Relaxed structures: SO2

Hydrostatic pressure was applied to SO2. The atoms and the lattice relaxed at each pressure.

SO2 (P21), relaxed in rVV10 (our DFT code) (doubtful: two programs disagree under rVV10):
{"group": "P2_1", "cell": {"a": 3.945, "b": 4.338, "c": 6.262, "beta": 101.33}, "sites": [["O", "2a", 0.2014, 0.5334, 0.8866], ["O", "2a", 0.2014, 0.7228, 0.3868], ["S", "2a", 0.1327, 0.0111, 0.2638]]}

SO2 (P21), relaxed in r2SCAN+D3(BJ) (our DFT code) (doubtful: two programs disagree under rVV10):
{"group": "P2_1", "cell": {"a": 4.014, "b": 4.383, "c": 6.213, "beta": 101.14}, "sites": [["O", "2a", 0.1928, 0.5267, 0.8861], ["O", "2a", 0.2005, 0.7317, 0.3885], ["S", "2a", 0.1307, 0.0089, 0.2625]]}

SO2 (P21), relaxed in LDA (VASP) (doubtful: it relaxed to a cell whose proportions differ from the given one's by over 8%):
{"group": "P2_1", "cell": {"a": 3.655, "b": 4.345, "c": 5.695, "beta": 97.65}, "sites": [["O", "2a", 0.2032, 0.7348, 0.4031], ["O", "2a", 0.2143, 0.5135, 0.8947], ["S", "2a", 0.1212, 0.019, 0.2719]]}

SO2 (P21), at 1.5 GPa, relaxed in rVV10 (our DFT code):
{"group": "P2_1", "cell": {"a": 3.791, "b": 4.215, "c": 6.064, "beta": 101.72}, "sites": [["O", "2a", 0.2019, 0.7157, 0.3871], ["O", "2a", 0.2166, 0.5361, 0.8952], ["S", "2a", 0.1301, 0.0155, 0.2633]]}

SO2 (P21), at 1.5 GPa, relaxed in r2SCAN+D3(BJ) (our DFT code):
{"group": "P2_1", "cell": {"a": 3.821, "b": 4.232, "c": 6.005, "beta": 101.49}, "sites": [["O", "2a", 0.2026, 0.7241, 0.3891], ["O", "2a", 0.2111, 0.5287, 0.8952], ["S", "2a", 0.1273, 0.0145, 0.2623]]}

SO2 (P21), at 1.5 GPa, relaxed in LDA (VASP) (doubtful: it relaxed to a cell whose proportions differ from the given one's by over 8%):
{"group": "P2_1", "cell": {"a": 3.551, "b": 4.207, "c": 5.585, "beta": 97.87}, "sites": [["O", "2a", 0.2041, 0.7261, 0.4012], ["O", "2a", 0.2244, 0.5176, 0.9001], ["S", "2a", 0.1203, 0.0236, 0.2717]]}

SO2 (P21), at 1.5 GPa, relaxed in vdW-DF-C09 (SIESTA):
{"group": "P2_1", "cell": {"a": 3.581, "b": 4.123, "c": 5.642, "beta": 99.89}, "sites": [["O", "2a", 0.2167, 0.7173, 0.3977], ["O", "2a", 0.2392, 0.5218, 0.9096], ["S", "2a", 0.1212, 0.0282, 0.2661]]}

SO2 (P21), at 3 GPa, relaxed in HSE06+D3 (VASP):
{"group": "P2_1", "cell": {"a": 3.75, "b": 4.173, "c": 6.019, "beta": 102.05}, "sites": [["O", "2a", 0.1959, 0.7196, 0.3857], ["O", "2a", 0.2135, 0.5346, 0.8937], ["S", "2a", 0.1264, 0.0131, 0.2635]]}

SO2 (P21), at 3 GPa, relaxed in rVV10 (our DFT code):
{"group": "P2_1", "cell": {"a": 3.693, "b": 4.152, "c": 5.929, "beta": 101.61}, "sites": [["O", "2a", 0.2025, 0.7115, 0.3873], ["O", "2a", 0.2247, 0.5373, 0.9002], ["S", "2a", 0.1289, 0.0185, 0.2639]]}

SO2 (P21), at 3 GPa, relaxed in r2SCAN+D3(BJ) (our DFT code):
{"group": "P2_1", "cell": {"a": 3.708, "b": 4.161, "c": 5.868, "beta": 101.32}, "sites": [["O", "2a", 0.204, 0.7201, 0.3896], ["O", "2a", 0.2202, 0.5294, 0.9003], ["S", "2a", 0.1257, 0.0178, 0.2629]]}

SO2 (P21), at 3 GPa, relaxed in LDA (VASP) (doubtful: it relaxed to a cell whose proportions differ from the given one's by over 8%):
{"group": "P2_1", "cell": {"a": 3.479, "b": 4.138, "c": 5.492, "beta": 97.72}, "sites": [["O", "2a", 0.2054, 0.7224, 0.4017], ["O", "2a", 0.2302, 0.5181, 0.9037], ["S", "2a", 0.1197, 0.0269, 0.272]]}

SO2 (P21), at 3 GPa, relaxed in vdW-DF-C09 (SIESTA):
{"group": "P2_1", "cell": {"a": 3.51, "b": 4.085, "c": 5.56, "beta": 99.44}, "sites": [["O", "2a", 0.217, 0.714, 0.3976], ["O", "2a", 0.2427, 0.5228, 0.9118], ["S", "2a", 0.1215, 0.0305, 0.2673]]}

SO2 (P21), at 6 GPa, relaxed in HSE06+D3 (VASP):
{"group": "P2_1", "cell": {"a": 3.587, "b": 4.08, "c": 5.764, "beta": 101.19}, "sites": [["O", "2a", 0.2004, 0.7165, 0.3889], ["O", "2a", 0.2254, 0.5316, 0.9012], ["S", "2a", 0.1236, 0.0192, 0.2653]]}

SO2 (P21), at 6 GPa, relaxed in rVV10 (our DFT code):
{"group": "P2_1", "cell": {"a": 3.557, "b": 4.078, "c": 5.744, "beta": 101.1}, "sites": [["O", "2a", 0.204, 0.7067, 0.3878], ["O", "2a", 0.2342, 0.5377, 0.9064], ["S", "2a", 0.1276, 0.0229, 0.2655]]}

SO2 (P21), at 6 GPa, relaxed in r2SCAN+D3(BJ) (our DFT code):
{"group": "P2_1", "cell": {"a": 3.559, "b": 4.079, "c": 5.677, "beta": 100.71}, "sites": [["O", "2a", 0.2064, 0.7154, 0.3907], ["O", "2a", 0.2306, 0.5292, 0.9067], ["S", "2a", 0.1239, 0.0227, 0.2647]]}

SO2 (P21), at 6 GPa, relaxed in LDA (VASP):
{"group": "P2_1", "cell": {"a": 3.374, "b": 4.058, "c": 5.334, "beta": 97.12}, "sites": [["O", "2a", 0.2073, 0.7197, 0.4055], ["O", "2a", 0.2377, 0.5152, 0.9089], ["S", "2a", 0.118, 0.0324, 0.2733]]}

SO2 (P21), at 6 GPa, relaxed in vdW-DF-C09 (SIESTA):
{"group": "P2_1", "cell": {"a": 3.404, "b": 4.027, "c": 5.436, "beta": 98.76}, "sites": [["O", "2a", 0.2161, 0.7085, 0.3974], ["O", "2a", 0.2476, 0.5245, 0.9152], ["S", "2a", 0.1219, 0.0343, 0.2696]]}
